Computed properties of Al4TeSeS2 (Cm)

Al4TeSeS2 was modelled from Ga4TeSeS2 (Cm; itself made from GaSe by substitution) by replacing Ga by Al.

r2SCAN+D3(BJ): meta-GGA DFT (VASP), gave the structure
HSE06+D3(BJ): hybrid DFT (VASP), at the r2SCAN+D3(BJ) geometry
rev-vdW-DF2: plane-wave DFT (VASP), relaxed for itself

Computing times, on virtual CPUs of a shared AMD EPYC server
Method | k-points | One run
r2SCAN+D3(BJ) (VASP) | 6×4×6 | 3.8 min on 1 CPU
rev-vdW-DF2 (VASP) | 6×4×6 | 2.9 min on 1 CPU
PBE0 (VASP) | 4×2×4 | 2.3 min on 8 CPUs
HSE06+D3(BJ) (VASP) | 4×2×4 | 2.2 min on 8 CPUs
One run is the wall time to compute the 8-atom cell from scratch, at fixed geometry with those k-points, plus any analysis of its bands, orbitals and charges, which differs between methods.

Spin-orbit coupling is left out of the properties listed below, though the crystal holds Te. The formation energy's elemental references include the S8 molecule. Optical values are for the mean permittivity over polarisations, from direct transitions, broadened by 0.1 eV or more, and lack excitons, local fields and phonons. They have a k-mesh of their own (10×6×10), which can leave them a few per cent off. For HSE06+D3(BJ) they come from the transitions of r2SCAN+D3(BJ), all moved by the difference between the direct gaps, which can jump by a few tenths of an eV where that gap changes its k-point or its bands. The onset of absorption is not the band gap. In tests on known crystals, it was typically 23% too low in PBEsol and 8% too low in r2SCAN, but 9% too high with the hybrid HSE06.

The crystal is monoclinic (Cm). Its primitive cell in fractional coordinates:
a, b, c = 3.739, 6.448, 8.514 Å; α, β, γ = 96.99°, 102.68°, 90°
S 0.8597 0.6215 0.7194
S 0.3577 0.1213 0.7154
Al 0.9168 0.9753 0.8336
Al 0.5725 0.5162 0.1451
Al 0.417 0.4724 0.834
Al 0.0729 0.0304 0.1458
Se 0.6428 0.2118 0.2857
Te 0.1585 0.7171 0.3171

Band gap (eV): r2SCAN+D3(BJ) gives 1.50, HSE06+D3(BJ) gives 1.88, rev-vdW-DF2 gives 1.12
Formation energy (eV/atom): r2SCAN+D3(BJ) gives −0.783, rev-vdW-DF2 gives −0.736
Volume per atom (Å³): r2SCAN+D3(BJ) gives 24.83, rev-vdW-DF2 gives 24.96
Onset of strong absorption (10 per μm), in eV: r2SCAN+D3(BJ) gives 2.96, HSE06+D3(BJ) gives 3.29, rev-vdW-DF2 gives 2.59

In r2SCAN+D3(BJ) the gap is nearly direct. PBE0 typically makes a semiconductor's gap 0.5 eV too wide. The hybrid PBE0 in the program VASP disagrees on the band gap, giving 2.53 eV.